Relaxed structures: ScHf4Zn5

In ScHf4Zn5, one Sc atom in 4 was replaced by Ti or W. All runs used one cell of 40 atoms, in which the atoms and the lattice relaxed.

ScHf4Zn5 (P4/mmm), relaxed in PBEsol:
{"group": "P4/mmm", "cell": {"a": 3.254, "c": 16.422}, "sites": [["Hf", "2g", 0, 0, 0.2011], ["Hf", "2g", 0, 0, 0.4005], ["Sc", "1a", 0, 0, 0], ["Zn", "1d", 0.5, 0.5, 0.5], ["Zn", "2h", 0.5, 0.5, 0.1005], ["Zn", "2h", 0.5, 0.5, 0.3009]]}

Ti substituting for Sc in ScHf4Zn5 (P4/mmm), 1 in 4, spin-polarized, relaxed in r2SCAN:
{"group": "I4/mmm", "cell": {"a": 6.535, "c": 33.028}, "sites": [["Hf", "4e", 0, 0, 0.0997], ["Hf", "4e", 0, 0, 0.1999], ["Hf", "4e", 0, 0, 0.2999], ["Hf", "4e", 0, 0, 0.4009], ["Hf", "8g", 0, 0.5, 0.1002], ["Hf", "8g", 0, 0.5, 0.2001], ["Sc", "2b", 0, 0, 0.5], ["Sc", "4c", 0, 0.5, 0], ["Ti", "2a", 0, 0, 0], ["Zn", "8f", 0.25, 0.25, 0.25], ["Zn", "16m", 0.2462, 0.2462, 0.0492], ["Zn", "16m", 0.2491, 0.2491, 0.35]]}

Ti substituting for Sc in ScHf4Zn5 (P4/mmm), 1 in 4, spin-polarized, relaxed in PBEsol:
{"group": "I4/mmm", "cell": {"a": 6.495, "c": 32.68}, "sites": [["Hf", "4e", 0, 0, 0.1], ["Hf", "4e", 0, 0, 0.1997], ["Hf", "4e", 0, 0, 0.3], ["Hf", "4e", 0, 0, 0.4016], ["Hf", "8g", 0, 0.5, 0.0998], ["Hf", "8g", 0, 0.5, 0.2], ["Sc", "2b", 0, 0, 0.5], ["Sc", "4c", 0, 0.5, 0], ["Ti", "2a", 0, 0, 0], ["Zn", "8f", 0.25, 0.25, 0.25], ["Zn", "16m", 0.2443, 0.2443, 0.0485], ["Zn", "16m", 0.2483, 0.2483, 0.3503]]}

W substituting for Sc in ScHf4Zn5 (P4/mmm), 1 in 4, relaxed in r2SCAN:
{"group": "I4/mmm", "cell": {"a": 6.531, "c": 32.812}, "sites": [["Hf", "4e", 0, 0, 0.0976], ["Hf", "4e", 0, 0, 0.1994], ["Hf", "4e", 0, 0, 0.3004], ["Hf", "4e", 0, 0, 0.402], ["Hf", "8g", 0, 0.5, 0.1], ["Hf", "8g", 0, 0.5, 0.1999], ["Sc", "2b", 0, 0, 0.5], ["Sc", "4c", 0, 0.5, 0], ["W", "2a", 0, 0, 0], ["Zn", "8f", 0.25, 0.25, 0.25], ["Zn", "16m", 0.2459, 0.2459, 0.0479], ["Zn", "16m", 0.2494, 0.2494, 0.3507]]}

W substituting for Sc in ScHf4Zn5 (P4/mmm), 1 in 4, relaxed in PBEsol:
{"group": "I4/mmm", "cell": {"a": 6.49, "c": 32.539}, "sites": [["Hf", "4e", 0, 0, 0.0978], ["Hf", "4e", 0, 0, 0.1994], ["Hf", "4e", 0, 0, 0.3004], ["Hf", "4e", 0, 0, 0.4021], ["Hf", "8g", 0, 0.5, 0.0998], ["Hf", "8g", 0, 0.5, 0.1999], ["Sc", "2b", 0, 0, 0.5], ["Sc", "4c", 0, 0.5, 0], ["W", "2a", 0, 0, 0], ["Zn", "8f", 0.25, 0.25, 0.25], ["Zn", "16m", 0.2459, 0.2459, 0.0477], ["Zn", "16m", 0.2491, 0.2491, 0.3507]]}
